Relaxed structures: NiCu3InBi

In NiCu3InBi, every Cu atom was replaced by Pd, Ag or Au. Each began in the structure of NiCu3InBi, and the atoms and the lattice relaxed within its symmetry.

NiCu3InBi (P3m1), unstable to distortion according to a learned potential, relaxed in PBEsol (GPAW):
{"group": "P3m1", "cell": {"a": 4.152, "c": 6.47}, "sites": [["Bi", "1b", "1/3", "2/3", 0.3359], ["Cu", "1a", 0, 0, 0.9361], ["Cu", "1b", "1/3", "2/3", 0.9057], ["Cu", "1c", "2/3", "1/3", 0.0923], ["In", "1c", "2/3", "1/3", 0.693], ["Ni", "1a", 0, 0, 0.5369]]}

NiPd3InBi (P3m1), unstable to distortion according to a learned potential, relaxed in PBEsol (GPAW):
{"group": "P3m1", "cell": {"a": 4.542, "c": 5.554}, "sites": [["Bi", "1b", "1/3", "2/3", 0.2993], ["In", "1c", "2/3", "1/3", 0.714], ["Ni", "1a", 0, 0, 0.4997], ["Pd", "1a", 0, 0, 0.986], ["Pd", "1b", "1/3", "2/3", 0.7944], ["Pd", "1c", "2/3", "1/3", 0.2066]]}

NiAg3InBi (P3m1), unstable to distortion according to a learned potential, relaxed in PBEsol (GPAW):
{"group": "P3m1", "cell": {"a": 4.54, "c": 6.248}, "sites": [["Ag", "1a", 0, 0, 0.9828], ["Ag", "1b", "1/3", "2/3", 0.8395], ["Ag", "1c", "2/3", "1/3", 0.1214], ["Bi", "1b", "1/3", "2/3", 0.3485], ["In", "1c", "2/3", "1/3", 0.6624], ["Ni", "1a", 0, 0, 0.5454]]}

NiAu3InBi (P3m1), unstable to distortion according to a learned potential, relaxed in PBEsol (GPAW) (doubtful: it relaxed to a cell whose proportions differ from the given one's by over 8%):
{"group": "P3m1", "cell": {"a": 4.494, "c": 6.617}, "sites": [["Au", "1a", 0, 0, 0.9848], ["Au", "1b", "1/3", "2/3", 0.8082], ["Au", "1c", "2/3", "1/3", 0.1264], ["Bi", "1b", "1/3", "2/3", 0.3371], ["In", "1c", "2/3", "1/3", 0.6559], ["Ni", "1a", 0, 0, 0.5877]]}

NiPd3InBi (P3m1), held on the lattice of NiCu3InBi, relaxed in r2SCAN (VASP):
{"group": "P3m1", "cell": {"a": 4.123, "c": 6.827}, "sites": [["Bi", "1b", "1/3", "2/3", 0.334], ["In", "1c", "2/3", "1/3", 0.6882], ["Ni", "1a", 0, 0, 0.5463], ["Pd", "1a", 0, 0, 0.9768], ["Pd", "1b", "1/3", "2/3", 0.8153], ["Pd", "1c", "2/3", "1/3", 0.1394]]}

NiPd3InBi (P3m1), held on the lattice of NiCu3InBi, relaxed in PBEsol (GPAW):
{"group": "P3m1", "cell": {"a": 4.152, "c": 6.47}, "sites": [["Bi", "1b", "1/3", "2/3", 0.3299], ["In", "1c", "2/3", "1/3", 0.6893], ["Ni", "1a", 0, 0, 0.545], ["Pd", "1a", 0, 0, 0.9796], ["Pd", "1b", "1/3", "2/3", 0.8143], ["Pd", "1c", "2/3", "1/3", 0.1419]]}
